Relaxed structures: Fe2CoNi

Films of Fe2CoNi with (110) faces were cut to different thicknesses. Each has the bulk's composition, and bare surfaces. The in-plane lattice was held at the bulk's, and all atoms relaxed.

Fe2CoNi (P4/mmm), spin-polarized, relaxed in PBE (VASP):
{"group": "P4/mmm", "cell": {"a": 2.529, "c": 7.074}, "sites": [["Co", "1d", 0.5, 0.5, 0.5], ["Fe", "2g", 0, 0, 0.2514], ["Ni", "1c", 0.5, 0.5, 0]]}

The (110) surface of Fe2CoNi (P4/mmm), 3.6 Å film, spin-polarized, relaxed in PBE (VASP):
8
Lattice="7.0742 0 0 0 3.5762 0 0 0 14.7881" pbc="T T F"
Co 3.537 0 6.467
Fe 1.862 1.788 6.531
Fe 5.213 1.788 6.531
Ni 0 0 6.607
Ni 0 1.788 8.181
Fe 1.862 0 8.257
Fe 5.213 0 8.257
Co 3.537 1.788 8.321

The (110) surface of Fe2CoNi (P4/mmm), 5.4 Å film, spin-polarized, relaxed in PBE (VASP):
12
Lattice="7.0742 0 0 0 3.5762 0 0 0 16.5762" pbc="T T F"
Co 3.537 0 6.461
Fe 1.838 1.788 6.544
Fe 5.236 1.788 6.544
Ni 0 0 6.574
Fe 1.788 0 8.288
Fe 5.286 0 8.288
Ni 0 1.788 8.288
Co 3.537 1.788 8.288
Ni 0 0 10.002
Fe 1.838 1.788 10.032
Fe 5.236 1.788 10.032
Co 3.537 0 10.115

The (110) surface of Fe2CoNi (P4/mmm), 7.2 Å film, spin-polarized, relaxed in PBE (VASP):
16
Lattice="7.0742 0 0 0 3.5762 0 0 0 18.3644" pbc="T T F"
Co 3.537 0 6.457
Fe 1.848 1.788 6.532
Fe 5.227 1.788 6.532
Ni 0 0 6.578
Fe 1.783 0 8.291
Fe 5.291 0 8.291
Ni 0 1.788 8.282
Co 3.537 1.788 8.289
Ni 0 0 10.083
Co 3.537 0 10.076
Fe 1.783 1.788 10.073
Fe 5.291 1.788 10.073
Fe 1.848 0 11.833
Fe 5.227 0 11.833
Ni 0 1.788 11.786
Co 3.537 1.788 11.908
